Relaxed structures: GdNiSb

In GdNiSb, one Gd atom in 8 was replaced by Zr or Hf. All runs used one cell of 24 atoms, in which the atoms and the lattice relaxed.

Zr substituting for Gd in GdNiSb (F-43m), 1 in 8, spin-polarized, relaxed in PBEsol (VASP):
{"group": "F-43m", "cell": {"a": 12.554}, "sites": [["Gd", "4b", 0, 0, 0.5], ["Gd", "24g", 0.0004, 0.25, 0.75], ["Ni", "16e", 0.1195, 0.1195, 0.1195], ["Ni", "16e", 0.1251, 0.1251, 0.6251], ["Sb", "4c", 0.25, 0.25, 0.25], ["Sb", "4d", 0.25, 0.25, 0.75], ["Sb", "24f", 0, 0, 0.2479], ["Zr", "4a", 0, 0, 0]]}

Hf substituting for Gd in GdNiSb (F-43m), 1 in 8, spin-polarized, relaxed in PBEsol (VASP):
{"group": "F-43m", "cell": {"a": 12.546}, "sites": [["Gd", "4b", 0, 0, 0.5], ["Gd", "24g", 0.0002, 0.25, 0.75], ["Hf", "4a", 0, 0, 0], ["Ni", "16e", 0.1185, 0.1185, 0.1185], ["Ni", "16e", 0.1252, 0.1252, 0.6252], ["Sb", "4c", 0.25, 0.25, 0.25], ["Sb", "4d", 0.25, 0.25, 0.75], ["Sb", "24f", 0, 0, 0.2475]]}
